Computed properties of GaB5N3Sb3 (C2)

This crystal was built from AlB5N3P3 (C2; itself made from BN by substitution) by replacing P by Sb, then replacing Al by Ga.

Structure relaxed by PBE+D3(BJ) in the program VASP. Also run on that structure: the hybrid HSE06@PBE (GPAW). Relaxed separately: the machine-learned potential PET-MAD-S 1.6+D3(BJ).

Computing times, on virtual CPUs of a shared server
Method | k-points | One run
PBE+D3(BJ) (VASP) | 6×6×3 | not given
r2SCAN+rVV10 (VASP) | 6×6×3 | not given
HSE06@PBE (GPAW) | 3×3×2 | 2.8 min on 4 CPUs
PET-MAD-S 1.6+D3(BJ) | n/a | 1.2 s on 1 CPU
One run is the wall time to compute the 12-atom cell from scratch, at fixed geometry with those k-points, plus any analysis of its bands, orbitals and charges, which differs between methods.

A machine-learned potential finds that this structure, once disturbed, distorts and gains at least 145 meV per atom. The HSE06@PBE k-mesh misses a band edge, which was reached by a step of 0.18 eV along the PBE+D3(BJ) bands.

{"space_group": "C2 (No. 5)", "abc_angstrom": [8.862, 5.068, 9.898], "angles": [90, 100.06, 90], "sites": [["B", "4c", 0.3543, 0.3785, 0.0112], ["B", "2b", 0, 0.881, 0.5], ["B", "4c", 0.2058, 0.4993, 0.497], ["N", "4c", 0.3336, 0.2938, 0.4999], ["N", "2a", 0, 0.9627, 0], ["Ga", "2a", 0, 0.3608, 0], ["Sb", "4c", 0.2299, 0.5792, 0.1613], ["Sb", "2b", 0, 0.2938, 0.5]]}

At 0 K, PET-MAD-S 1.6+D3(BJ) finds it unstable, with imaginary vibration at the zone centre (down to 81i cm⁻¹). In PBE+D3(BJ) it is unstable against its elements.

Band gap (eV): PBE+D3(BJ) gives 0.42, HSE06@PBE gives 0.90
Formation energy (eV/atom): PBE+D3(BJ) gives 0.200, PET-MAD-S 1.6+D3(BJ) gives 0.150
Volume per atom (Å³): PBE+D3(BJ) gives 18.24, PET-MAD-S 1.6+D3(BJ) gives 18.15
Harmonic-mean electron mass (m_e): PBE+D3(BJ) gives 0.535

In PBE+D3(BJ) the gap is indirect; the valence edge is mainly Sb p.